Relaxed structures: K3NiO2

In K3NiO2, one Ni atom in 4 was replaced by Co or Ag. All runs used one cell of 24 atoms, in which the atoms and the lattice relaxed.

K3NiO2 (P41212), spin-polarized, relaxed in HSE06:
{"group": "P4_12_12", "cell": {"a": 6.045, "c": 13.979}, "sites": [["K", "4a", 0.0484, 0.0484, 0], ["K", "8b", 0.0195, 0.4796, 0.6246], ["Ni", "4a", 0.0035, 0.9965, 0.75], ["O", "8b", 0.2006, 0.2113, 0.2408]]}

K3NiO2 (P41212), spin-polarized, relaxed in r2SCAN+rVV10:
{"group": "P4_12_12", "cell": {"a": 5.99, "c": 13.496}, "sites": [["K", "4a", 0.0684, 0.0684, 0], ["K", "8b", 0.0273, 0.5288, 0.8748], ["Ni", "4a", 0.0055, 0.9945, 0.75], ["O", "8b", 0.1976, 0.2133, 0.2344]]}

Co substituting for Ni in K3NiO2 (P41212), 1 in 4, spin-polarized, relaxed in HSE06:
24
Lattice="6.0391 0.0068 -0.0016 0.0068 6.0391 0.0016 -0.0033 0.0033 14.0559" pbc="T T T"
K 0.331 0.331 0
Co 3.045 3.045 0
O 1.814 4.29 0.13
K 3.154 0.132 1.783
K 5.912 3.161 1.771
O 1.211 1.275 3.382
Ni 6.018 0.026 3.52
K 2.727 3.316 3.51
O 4.769 4.834 3.668
K 2.886 0.121 5.283
K 5.922 2.899 5.271
O 1.743 4.236 6.903
Ni 3 3.003 7.028
K 5.728 5.731 7.028
O 4.232 1.746 7.153
K 0.117 2.889 8.773
K 2.895 5.925 8.785
O 4.83 4.772 10.388
K 3.313 2.731 10.546
Ni 0.023 6.021 10.536
O 1.272 1.214 10.674
K 0.128 3.157 12.272
K 3.158 5.915 12.285
O 4.287 1.817 13.926

Co substituting for Ni in K3NiO2 (P41212), 1 in 4, spin-polarized, relaxed in PBEsol:
24
Lattice="5.9731 0.0064 0.0092 0.0064 5.9731 -0.0092 0.0215 -0.0215 13.8152" pbc="T T T"
K 0.349 0.349 0
Co 3.017 3.017 0
O 1.81 4.243 0.147
K 5.843 3.138 1.748
K 3.139 0.14 1.76
O 1.195 1.262 3.3
Ni 5.957 0.023 3.467
K 2.668 3.31 3.49
O 4.719 4.785 3.635
K 2.845 0.141 5.198
K 5.833 2.837 5.186
O 1.733 4.164 6.72
Ni 2.976 2.954 6.908
K 5.649 5.628 6.908
O 4.186 1.711 7.095
K 0.162 2.823 8.617
K 2.858 5.811 8.63
O 4.806 4.697 10.18
K 3.332 2.646 10.326
Ni 0.044 5.936 10.348
O 1.284 1.174 10.515
K 0.162 3.118 12.055
K 3.16 5.821 12.067
O 4.264 1.788 13.669

Co substituting for Ni in K3NiO2 (P41212), 1 in 4, spin-polarized, relaxed in r2SCAN:
24
Lattice="6.0226 0.0038 0.0015 0.0038 6.0226 -0.0015 0.0038 -0.0038 13.7949" pbc="T T T"
K 0.364 0.364 0
Co 3.042 3.042 0
O 1.818 4.282 0.148
K 5.885 3.164 1.742
K 3.157 0.139 1.751
O 1.196 1.274 3.293
Ni 5.999 0.027 3.46
K 2.678 3.347 3.467
O 4.753 4.83 3.635
K 2.868 0.139 5.186
K 5.887 2.867 5.176
O 1.738 4.205 6.734
Ni 2.988 2.984 6.897
K 5.672 5.668 6.897
O 4.209 1.734 7.061
K 0.143 2.864 8.609
K 2.871 5.883 8.619
O 4.834 4.749 10.16
K 3.351 2.675 10.328
Ni 0.031 5.995 10.335
O 1.278 1.192 10.502
K 0.143 3.153 12.044
K 3.168 5.881 12.053
O 4.286 1.814 13.647

Co substituting for Ni in K3NiO2 (P41212), 1 in 4, spin-polarized, relaxed in r2SCAN+rVV10:
24
Lattice="5.9939 0.0034 -0.0039 0.0034 5.9939 0.0039 -0.009 0.009 13.5393" pbc="T T T"
K 0.406 0.406 0
Co 3.035 3.035 0
O 1.817 4.269 0.217
K 3.164 0.178 1.714
K 5.818 3.168 1.705
O 1.179 1.284 3.188
Ni 5.956 0.041 3.386
K 2.591 3.408 3.388
O 4.714 4.82 3.6
K 2.826 0.173 5.085
K 5.831 2.834 5.077
O 1.715 4.188 6.573
Ni 2.962 2.971 6.77
K 5.583 5.591 6.77
O 4.179 1.724 6.966
K 0.164 2.834 8.454
K 2.825 5.84 8.462
O 4.811 4.723 9.939
K 3.399 2.6 10.151
Ni 0.032 5.965 10.153
O 1.275 1.188 10.351
K 0.169 3.173 11.826
K 3.159 5.827 11.834
O 4.26 1.826 13.322

Ag substituting for Ni in K3NiO2 (P41212), 1 in 4, spin-polarized, relaxed in HSE06:
24
Lattice="6.095 -0.0966 0.0328 -0.0966 6.095 -0.0328 0.0736 -0.0736 13.9453" pbc="T T T"
K 0.39 0.39 0
Ag 2.992 2.992 0
O 1.602 4.412 0.086
K 3.188 0.032 1.788
K 5.926 3.091 1.776
O 1.233 1.261 3.393
Ni 6.095 -0.09 3.571
K 2.648 3.332 3.692
O 4.738 4.772 3.675
K 2.97 0.088 5.245
K 5.882 2.806 5.232
O 1.746 4.158 6.735
Ni 2.997 2.923 6.973
K 5.785 5.711 6.973
O 4.231 1.672 7.21
K 0.162 2.896 8.7
K 2.88 5.808 8.713
K 3.405 2.575 10.253
O 4.846 4.665 10.27
Ni -0.017 6.021 10.374
O 1.335 1.16 10.552
K 0.106 3.115 12.157
K 3.165 5.853 12.169
O 4.485 1.529 13.859

Ag substituting for Ni in K3NiO2 (P41212), 1 in 4, spin-polarized, relaxed in PBEsol:
24
Lattice="6.0289 -0.102 0.0307 -0.102 6.0289 -0.0307 0.0694 -0.0694 13.7182" pbc="T T T"
K 0.416 0.416 0
Ag 2.958 2.958 0
O 1.587 4.375 0.111
K 5.843 3.067 1.745
K 3.179 0.042 1.757
O 1.208 1.255 3.297
Ni 6.028 -0.088 3.507
K 2.576 3.337 3.642
O 4.681 4.73 3.639
K 2.904 0.112 5.179
K 5.788 2.749 5.166
O 1.713 4.102 6.604
Ni 2.955 2.886 6.859
K 5.674 5.604 6.859
O 4.172 1.643 7.115
K 0.181 2.834 8.54
K 2.818 5.719 8.553
K 3.406 2.507 10.076
O 4.8 4.611 10.079
Ni -0.018 5.958 10.211
O 1.324 1.139 10.421
K 0.111 3.11 11.961
K 3.136 5.774 11.973
O 4.445 1.518 13.607

Ag substituting for Ni in K3NiO2 (P41212), 1 in 4, spin-polarized, relaxed in r2SCAN:
24
Lattice="6.0695 -0.1008 0.0277 -0.1008 6.0695 -0.0277 0.0632 -0.0632 13.6802" pbc="T T T"
K 0.455 0.455 0
Ag 2.982 2.982 0
O 1.598 4.405 0.139
K 5.863 3.093 1.745
K 3.2 0.052 1.752
O 1.202 1.277 3.267
Ni 6.054 -0.073 3.495
K 2.555 3.4 3.609
O 4.7 4.776 3.646
K 2.916 0.134 5.138
K 5.818 2.769 5.127
O 1.732 4.129 6.556
Ni 2.973 2.909 6.84
K 5.674 5.611 6.84
O 4.192 1.669 7.124
K 0.197 2.853 8.543
K 2.832 5.755 8.553
O 4.84 4.637 10.034
K 3.463 2.491 10.071
Ni -0.009 5.991 10.185
O 1.341 1.139 10.413
K 0.116 3.137 11.928
K 3.156 5.8 11.935
O 4.468 1.535 13.541

Ag substituting for Ni in K3NiO2 (P41212), 1 in 4, spin-polarized, relaxed in r2SCAN+rVV10:
24
Lattice="6.038 -0.1022 0.019 -0.1022 6.038 -0.019 0.0447 -0.0447 13.4214" pbc="T T T"
K 0.504 0.504 0
Ag 2.975 2.975 0
O 1.598 4.395 0.198
K 3.21 0.082 1.713
K 5.798 3.095 1.71
O 1.19 1.285 3.147
Ni 6.014 -0.06 3.411
K 2.48 3.446 3.505
O 4.664 4.764 3.619
K 2.869 0.162 5.034
K 5.762 2.727 5.026
O 1.701 4.11 6.405
Ni 2.939 2.895 6.711
K 5.563 5.518 6.711
O 4.155 1.657 7.016
K 0.207 2.824 8.388
K 2.771 5.718 8.395
O 4.809 4.619 9.803
K 3.491 2.435 9.917
Ni -0.015 5.97 10.011
O 1.33 1.146 10.275
K 0.126 3.166 11.708
K 3.14 5.753 11.712
O 4.44 1.553 13.223
